Bi5As4Se (Immm)

Bi5As4Se was modelled from Sc5As4Te (Immm) by replacing Sc by Bi, then replacing Te by Se.

How was it computed?
The geometry is from r2SCAN (VASP, 450 eV cutoff) under symmetry constraints. Values from PBEsol (VASP) and the machine-learned potential PET-OMat-S follow a separate relaxation.

Computing times, on virtual CPUs of a shared Intel Xeon server
Method | k-points | One run
r2SCAN (VASP) | 7×7×7 | 4.7 min on 4 CPUs
PBEsol (VASP) | 7×7×7 | 4.1 min on 2 CPUs
r2SCAN-L (VASP) | 7×7×7 | 4.4 min on 2 CPUs
SCAN (VASP) | 7×7×7 | 15 min on 1 CPU
PET-OMat-S | n/a | under 1 s on 1 CPU
One run is the wall time to compute the 10-atom cell from scratch, at fixed geometry with those k-points, plus any analysis of its bands, orbitals and charges, which differs between methods.

A machine-learned potential finds that this structure, once disturbed, distorts and gains at least 16 meV per atom. The density of states is a broadened average over interpolated bands, and can be 20% or more from the value at the Fermi level itself.

Where are the atoms?
The crystal is orthorhombic (Immm). Its primitive cell in POSCAR format:
Bi5As4Se
1.0
-4.1373 0 0
0 6.004 0
2.0687 -3.002 -10.9923
Bi As Se
5 4 1
Direct
0 0 0
0.8046 0.8046 0.6092
0.1954 0.1954 0.3908
0.6078 0.6078 0.2155
0.3922 0.3922 0.7845
0.4003 0.9003 0.8006
0.5997 0.0997 0.1994
0.1997 0.6997 0.3994
0.8003 0.3003 0.6006
0 0.5 0

What does the calculation predict?
Property | r2SCAN | PBEsol | PET-OMat-S
Formation energy (eV/atom) | −0.028 | −0.049 | −0.022
Volume per atom (Å³) | 27.31 | 26.58 | 27.75
Density of states at E_F (states/eV per atom) | 0.39 | 0.38 | n/a

It has no band gap in r2SCAN, and the states at the Fermi level are mainly Bi p.

What is known of its stability?
At 0 K, PET-OMat-S finds it unstable, with imaginary vibration at the zone centre (down to 91i cm⁻¹).